Relaxed structures: CaMn2P2

In CaMn2P2, a fraction x of the Ca atoms was replaced by Sr. Every composition used one cell of 10 atoms with 2 of these sites, and the atoms and the lattice relaxed.

SrCaMn4P4 (Cmmm), spin-polarized, relaxed in r2SCAN (doubtful):
{"group": "Cmmm", "cell": {"a": 5.273, "b": 11.992, "c": 5.271}, "sites": [["Ca", "2c", 0, 0.5, 0.5], ["Mn", "8m", 0.25, 0.25, 0.2507], ["P", "4i", 0, 0.3611, 0], ["P", "4j", 0, 0.1384, 0.5], ["Sr", "2a", 0, 0, 0]]}

SrCaMn4P4 (Cmmm), spin-polarized, relaxed in HSE06 (doubtful):
{"group": "Cmmm", "cell": {"a": 5.799, "b": 12.465, "c": 5.796}, "sites": [["Ca", "2c", 0, 0.5, 0.5], ["Mn", "8m", 0.25, 0.25, 0.25], ["P", "4i", 0, 0.3698, 0], ["P", "4j", 0, 0.1305, 0.5], ["Sr", "2a", 0, 0, 0]]}

SrMn2P2 (Fmmm), spin-polarized, relaxed in PBEsol:
{"group": "Fmmm", "cell": {"a": 5.302, "b": 5.307, "c": 11.669}, "sites": [["Mn", "8f", 0.25, 0.25, 0.25], ["P", "8i", 0, 0, 0.3551], ["Sr", "4a", 0, 0, 0]]}

SrMn2P2 (Fmmm), spin-polarized, relaxed in r2SCAN (doubtful):
{"group": "Fmmm", "cell": {"a": 5.291, "b": 5.295, "c": 12.389}, "sites": [["Mn", "8f", 0.25, 0.25, 0.25], ["P", "8i", 0, 0, 0.3581], ["Sr", "4a", 0, 0, 0]]}

SrMn2P2 (Fmmm), spin-polarized, relaxed in HSE06 (doubtful):
{"group": "Fmmm", "cell": {"a": 5.845, "b": 5.849, "c": 12.693}, "sites": [["Mn", "8f", 0.25, 0.25, 0.25], ["P", "8i", 0, 0, 0.3665], ["Sr", "4a", 0, 0, 0]]}
